Relaxed structures: TaMoSSe3

In TaMoSSe3, one S atom in 6 (next to 3 Mo) was replaced by P, As or Sb. All runs used one cell of 36 atoms, in which the atoms and the lattice relaxed.

TaMoSSe3 (P3m1), relaxed in r2SCAN+D3(BJ):
{"group": "P3m1", "cell": {"a": 3.343, "c": 25.575}, "sites": [["Mo", "1a", 0, 0, 0.8743], ["Mo", "1c", "2/3", "1/3", 0.1275], ["S", "1a", 0, 0, 0.1856], ["S", "1a", 0, 0, 0.6896], ["Se", "1a", 0, 0, 0.0628], ["Se", "1a", 0, 0, 0.5631], ["Se", "1c", "2/3", "1/3", 0.3064], ["Se", "1c", "2/3", "1/3", 0.439], ["Se", "1c", "2/3", "1/3", 0.8101], ["Se", "1c", "2/3", "1/3", 0.9385], ["Ta", "1a", 0, 0, 0.3727], ["Ta", "1c", "2/3", "1/3", 0.6302]]}

TaMoSSe3 (P3m1), relaxed in rVV10:
{"group": "P3m1", "cell": {"a": 3.392, "c": 25.782}, "sites": [["Mo", "1a", 0, 0, 0.8743], ["Mo", "1c", "2/3", "1/3", 0.1277], ["S", "1a", 0, 0, 0.186], ["S", "1a", 0, 0, 0.6903], ["Se", "1a", 0, 0, 0.0621], ["Se", "1a", 0, 0, 0.5627], ["Se", "1c", "2/3", "1/3", 0.3055], ["Se", "1c", "2/3", "1/3", 0.4397], ["Se", "1c", "2/3", "1/3", 0.8093], ["Se", "1c", "2/3", "1/3", 0.9392], ["Ta", "1a", 0, 0, 0.3726], ["Ta", "1c", "2/3", "1/3", 0.6306]]}

TaMoSSe3 (P3m1), relaxed in HSE06+D3(BJ):
{"group": "P3m1", "cell": {"a": 3.281, "c": 24.6}, "sites": [["Mo", "1a", 0, 0, 0.1254], ["Mo", "1c", "2/3", "1/3", 0.8727], ["S", "1a", 0, 0, 0.3077], ["S", "1a", 0, 0, 0.8125], ["Se", "1a", 0, 0, 0.4398], ["Se", "1a", 0, 0, 0.9398], ["Se", "1c", "2/3", "1/3", 0.0589], ["Se", "1c", "2/3", "1/3", 0.192], ["Se", "1c", "2/3", "1/3", 0.5579], ["Se", "1c", "2/3", "1/3", 0.6963], ["Ta", "1a", 0, 0, 0.627], ["Ta", "1c", "2/3", "1/3", 0.3699]]}

P substituting for S (next to 3 Mo) in TaMoSSe3 (P3m1), 1 in 6, relaxed in r2SCAN+D3(BJ):
{"group": "P31m", "cell": {"a": 5.806, "c": 25.404}, "sites": [["Mo", "1a", 0, 0, 0.8749], ["Mo", "2b", "1/3", "2/3", 0.8749], ["Mo", "3c", 0, 0.6651, 0.1294], ["P", "1a", 0, 0, 0.186], ["S", "1a", 0, 0, 0.6892], ["S", "2b", "1/3", "2/3", 0.1869], ["S", "2b", "1/3", "2/3", 0.6892], ["Se", "1a", 0, 0, 0.0646], ["Se", "1a", 0, 0, 0.5621], ["Se", "2b", "1/3", "2/3", 0.0638], ["Se", "2b", "1/3", "2/3", 0.5621], ["Se", "3c", 0, 0.6662, 0.438], ["Se", "3c", 0, 0.6666, 0.8104], ["Se", "3c", 0, 0.6668, 0.9394], ["Se", "3c", 0, 0.6674, 0.3048], ["Ta", "1a", 0, 0, 0.3718], ["Ta", "2b", "1/3", "2/3", 0.3714], ["Ta", "3c", 0, "2/3", 0.6296]]}

P substituting for S (next to 3 Mo) in TaMoSSe3 (P3m1), 1 in 6, relaxed in rVV10:
{"group": "P31m", "cell": {"a": 5.893, "c": 25.623}, "sites": [["Mo", "1a", 0, 0, 0.1252], ["Mo", "2b", "1/3", "2/3", 0.1252], ["Mo", "3c", 0, 0.6652, 0.8707], ["P", "1a", 0, 0, 0.8139], ["S", "1a", 0, 0, 0.3102], ["S", "2b", "1/3", "2/3", 0.3102], ["S", "2b", "1/3", "2/3", 0.8131], ["Se", "1a", 0, 0, 0.4384], ["Se", "1a", 0, 0, 0.9364], ["Se", "2b", "1/3", "2/3", 0.4384], ["Se", "2b", "1/3", "2/3", 0.9372], ["Se", "3c", 0, 0.6662, 0.5609], ["Se", "3c", 0, 0.6666, 0.1904], ["Se", "3c", 0, 0.6668, 0.06], ["Se", "3c", 0, 0.6674, 0.6956], ["Ta", "1a", 0, 0, 0.6279], ["Ta", "2b", "1/3", "2/3", 0.6283], ["Ta", "3c", 0, 0.6667, 0.3701]]}

P substituting for S (next to 3 Mo) in TaMoSSe3 (P3m1), 1 in 6, relaxed in HSE06+D3(BJ):
{"group": "P31m", "cell": {"a": 5.696, "c": 24.42}, "sites": [["Mo", "1a", 0, 0, 0.8751], ["Mo", "2b", "1/3", "2/3", 0.8752], ["Mo", "3c", 0, 0.335, 0.1293], ["P", "1a", 0, 0, 0.1887], ["S", "1a", 0, 0, 0.6918], ["S", "2b", "1/3", "2/3", 0.1889], ["S", "2b", "1/3", "2/3", 0.6917], ["Se", "1a", 0, 0, 0.0622], ["Se", "1a", 0, 0, 0.5589], ["Se", "2b", "1/3", "2/3", 0.0612], ["Se", "2b", "1/3", "2/3", 0.5589], ["Se", "3c", 0, 0.3318, 0.302], ["Se", "3c", 0, 0.3332, 0.9421], ["Se", "3c", 0, 0.3334, 0.8082], ["Se", "3c", 0, 0.3342, 0.4411], ["Ta", "1a", 0, 0, 0.3723], ["Ta", "2b", "1/3", "2/3", 0.3715], ["Ta", "3c", 0, 0.3333, 0.6292]]}

As substituting for S (next to 3 Mo) in TaMoSSe3 (P3m1), 1 in 6, relaxed in r2SCAN+D3(BJ):
{"group": "P31m", "cell": {"a": 5.812, "c": 25.434}, "sites": [["As", "1a", 0, 0, 0.8097], ["Mo", "1a", 0, 0, 0.1253], ["Mo", "2b", "1/3", "2/3", 0.1252], ["Mo", "3c", 0, 0.6597, 0.8719], ["S", "1a", 0, 0, 0.3108], ["S", "2b", "1/3", "2/3", 0.3108], ["S", "2b", "1/3", "2/3", 0.8145], ["Se", "1a", 0, 0, 0.4376], ["Se", "1a", 0, 0, 0.9348], ["Se", "2b", "1/3", "2/3", 0.4376], ["Se", "2b", "1/3", "2/3", 0.9378], ["Se", "3c", 0, 0.6662, 0.5615], ["Se", "3c", 0, 0.6666, 0.1896], ["Se", "3c", 0, 0.6669, 0.0609], ["Se", "3c", 0, 0.6672, 0.6945], ["Ta", "1a", 0, 0, 0.6276], ["Ta", "2b", "1/3", "2/3", 0.628], ["Ta", "3c", 0, 0.6667, 0.3703]]}

As substituting for S (next to 3 Mo) in TaMoSSe3 (P3m1), 1 in 6, relaxed in rVV10:
{"group": "P31m", "cell": {"a": 5.9, "c": 25.666}, "sites": [["As", "1a", 0, 0, 0.1908], ["Mo", "1a", 0, 0, 0.8746], ["Mo", "2b", "1/3", "2/3", 0.8746], ["Mo", "3c", 0, 0.3408, 0.1277], ["S", "1a", 0, 0, 0.6899], ["S", "2b", "1/3", "2/3", 0.1854], ["S", "2b", "1/3", "2/3", 0.6899], ["Se", "1a", 0, 0, 0.0643], ["Se", "1a", 0, 0, 0.5621], ["Se", "2b", "1/3", "2/3", 0.0609], ["Se", "2b", "1/3", "2/3", 0.5621], ["Se", "3c", 0, 0.3328, 0.3052], ["Se", "3c", 0, 0.333, 0.9396], ["Se", "3c", 0, 0.3334, 0.8096], ["Se", "3c", 0, 0.3338, 0.4395], ["Ta", "1a", 0, 0, 0.3728], ["Ta", "2b", "1/3", "2/3", 0.3723], ["Ta", "3c", 0, 0.3333, 0.6302]]}

As substituting for S (next to 3 Mo) in TaMoSSe3 (P3m1), 1 in 6, relaxed in HSE06+D3(BJ):
{"group": "P31m", "cell": {"a": 5.703, "c": 24.426}, "sites": [["As", "1a", 0, 0, 0.8073], ["Mo", "1a", 0, 0, 0.1248], ["Mo", "2b", "1/3", "2/3", 0.1247], ["Mo", "3c", 0, 0.6594, 0.8724], ["S", "1a", 0, 0, 0.308], ["S", "2b", "1/3", "2/3", 0.308], ["S", "2b", "1/3", "2/3", 0.8125], ["Se", "1a", 0, 0, 0.4407], ["Se", "1a", 0, 0, 0.9376], ["Se", "2b", "1/3", "2/3", 0.4407], ["Se", "2b", "1/3", "2/3", 0.9407], ["Se", "3c", 0, 0.6657, 0.5584], ["Se", "3c", 0, 0.6665, 0.1916], ["Se", "3c", 0, 0.6671, 0.0579], ["Se", "3c", 0, 0.6679, 0.6975], ["Ta", "1a", 0, 0, 0.6272], ["Ta", "2b", "1/3", "2/3", 0.628], ["Ta", "3c", 0, 0.6667, 0.3705]]}

Sb substituting for S (next to 3 Mo) in TaMoSSe3 (P3m1), 1 in 6, relaxed in r2SCAN+D3(BJ):
{"group": "P31m", "cell": {"a": 5.823, "c": 25.572}, "sites": [["Mo", "1a", 0, 0, 0.126], ["Mo", "2b", "1/3", "2/3", 0.1258], ["Mo", "3c", 0, 0.6511, 0.8757], ["S", "1a", 0, 0, 0.3105], ["S", "2b", "1/3", "2/3", 0.3105], ["S", "2b", "1/3", "2/3", 0.8178], ["Sb", "1a", 0, 0, 0.8036], ["Se", "1a", 0, 0, 0.4365], ["Se", "1a", 0, 0, 0.9351], ["Se", "2b", "1/3", "2/3", 0.4365], ["Se", "2b", "1/3", "2/3", 0.9417], ["Se", "3c", 0, 0.6662, 0.5598], ["Se", "3c", 0, 0.6665, 0.1899], ["Se", "3c", 0, 0.667, 0.6919], ["Se", "3c", 0, 0.6672, 0.0621], ["Ta", "1a", 0, 0, 0.6253], ["Ta", "2b", "1/3", "2/3", 0.626], ["Ta", "3c", 0, 0.6667, 0.3696]]}

Sb substituting for S (next to 3 Mo) in TaMoSSe3 (P3m1), 1 in 6, relaxed in rVV10:
{"group": "P31m", "cell": {"a": 5.91, "c": 25.824}, "sites": [["Mo", "1a", 0, 0, 0.1265], ["Mo", "2b", "1/3", "2/3", 0.1263], ["Mo", "3c", 0, 0.6507, 0.8762], ["S", "1a", 0, 0, 0.3098], ["S", "2b", "1/3", "2/3", 0.3098], ["S", "2b", "1/3", "2/3", 0.818], ["Sb", "1a", 0, 0, 0.8031], ["Se", "1a", 0, 0, 0.4367], ["Se", "1a", 0, 0, 0.9361], ["Se", "2b", "1/3", "2/3", 0.4367], ["Se", "2b", "1/3", "2/3", 0.943], ["Se", "3c", 0, 0.6663, 0.5584], ["Se", "3c", 0, 0.6665, 0.191], ["Se", "3c", 0, 0.6668, 0.6918], ["Se", "3c", 0, 0.6673, 0.062], ["Ta", "1a", 0, 0, 0.6246], ["Ta", "2b", "1/3", "2/3", 0.6252], ["Ta", "3c", 0, 0.6667, 0.3691]]}

Sb substituting for S (next to 3 Mo) in TaMoSSe3 (P3m1), 1 in 6, relaxed in HSE06+D3(BJ):
{"group": "P31m", "cell": {"a": 5.718, "c": 24.433}, "sites": [["Mo", "1a", 0, 0, 0.8749], ["Mo", "2b", "1/3", "2/3", 0.8752], ["Mo", "3c", 0, 0.3529, 0.1247], ["S", "1a", 0, 0, 0.6921], ["S", "2b", "1/3", "2/3", 0.186], ["S", "2b", "1/3", "2/3", 0.6921], ["Sb", "1a", 0, 0, 0.1981], ["Se", "1a", 0, 0, 0.0635], ["Se", "1a", 0, 0, 0.5597], ["Se", "2b", "1/3", "2/3", 0.0559], ["Se", "2b", "1/3", "2/3", 0.5597], ["Se", "3c", 0, 0.3323, 0.9415], ["Se", "3c", 0, 0.3329, 0.3041], ["Se", "3c", 0, 0.3337, 0.8082], ["Se", "3c", 0, 0.3348, 0.4427], ["Ta", "1a", 0, 0, 0.3747], ["Ta", "2b", "1/3", "2/3", 0.3732], ["Ta", "3c", 0, 0.3333, 0.6298]]}
